Relaxed structures: PbSe

Biaxial strain was applied to PbSe in the (111) plane. Positive strain is tensile. The atoms and the rest of the lattice relaxed, so that the only stress is the imposed one.

PbSe (Fm-3m), -2% biaxial strain in the (111) plane, relaxed in PBE (VASP):
{"group": "R-3m", "cell": {"a": 4.309, "c": 10.987}, "sites": [["Pb", "3a", 0, 0, 0], ["Se", "3b", 0, 0, 0.5]]}

PbSe (Fm-3m), -1% biaxial strain in the (111) plane, relaxed in PBE (VASP):
{"group": "R-3m", "cell": {"a": 4.353, "c": 10.878}, "sites": [["Pb", "3a", 0, 0, 0], ["Se", "3b", 0, 0, 0.5]]}

PbSe (Fm-3m), +1% biaxial strain in the (111) plane, relaxed in PBE (VASP):
{"group": "R-3m", "cell": {"a": 4.441, "c": 10.662}, "sites": [["Pb", "3a", 0, 0, 0], ["Se", "3b", 0, 0, 0.5]]}

PbSe (Fm-3m), +2% biaxial strain in the (111) plane, relaxed in PBE (VASP):
{"group": "R-3m", "cell": {"a": 4.485, "c": 10.552}, "sites": [["Pb", "3a", 0, 0, 0], ["Se", "3b", 0, 0, 0.5]]}

PbSe (Fm-3m), +2% biaxial strain in the (111) plane, other dimensions held, relaxed in PBE (VASP):
{"group": "R-3m", "cell": {"a": 4.485, "c": 10.77}, "sites": [["Pb", "3a", 0, 0, 0], ["Se", "3b", 0, 0, 0.5]]}
